Computed properties of InGa3AlP4Sb (Pm)

This crystal was derived from In4AlP4Sb (R3m; itself made from InP by substitution) by replacing 75% of the In by Ga in an ordered pattern.

r2SCAN: meta-GGA DFT (VASP), gave the structure
HSE06: hybrid DFT (VASP), at the r2SCAN geometry

Computing times, on virtual CPUs of a shared AMD EPYC server
Method | k-points | One run
r2SCAN (VASP) | 5×3×1 | 5.2 min on 4 CPUs
MS0 (VASP) | 5×3×1 | 6.2 min on 2 CPUs
HSE06 (VASP) | 3×2×1 | 3.7 min on 16 CPUs
ωB97X (VASP) | 3×2×1 | 35 min on 16 CPUs
One run is the wall time to compute the 20-atom cell from scratch, at fixed geometry with those k-points, plus any analysis of its bands, orbitals and charges, which differs between methods.

Spin-orbit coupling is left out of the properties listed below, though the crystal holds Sb. The formation energy's elemental references include orthorhombic P.

The crystal is monoclinic (Pm). Its primitive cell in fractional coordinates:
a, b, c = 4.019, 6.958, 16.559 Å; α, β, γ = 98.13°, 90°, 90°
Al 0.5 0.1025 0.8069
Al 0 0.6022 0.8066
P 0 0.0339 0.1396
P 0.5 0.5628 0.14
P 0.5 0.9587 0.3328
P 0 0.434 0.3458
P 0 0.2554 0.7635
P 0.5 0.7533 0.7632
P 0.5 0.1517 0.9521
P 0 0.6503 0.9503
Ga 0 0.997 0.9958
Ga 0.5 0.5019 0.996
Ga 0.5 0.8999 0.188
Ga 0.5 0.292 0.3891
Ga 0 0.209 0.6198
Ga 0.5 0.7006 0.6192
In 0 0.3955 0.191
In 0 0.7998 0.3893
Sb 0 0.8533 0.5592
Sb 0.5 0.3463 0.5518

Band gap (eV): r2SCAN gives 0.29, HSE06 gives 0.74
Formation energy (eV/atom): r2SCAN gives −0.421
Volume per atom (Å³): r2SCAN gives 22.92

The r2SCAN gap is so narrow that the bands may be crossed or inverted. ωB97X typically makes a semiconductor's gap 4.2 eV too wide. The hybrid ωB97X in the program VASP disagrees on the band gap, giving 5.00 eV. PBEsol in the program VASP disagrees on the band gap, giving 0.00 eV. The tight-binding model GFN1-xTB has no result, as it failed a test of convergence.

At 0 K, the machine-learned potential MACE-MPA-0+D3(BJ) finds no imaginary vibration in a supercell of 80 atoms.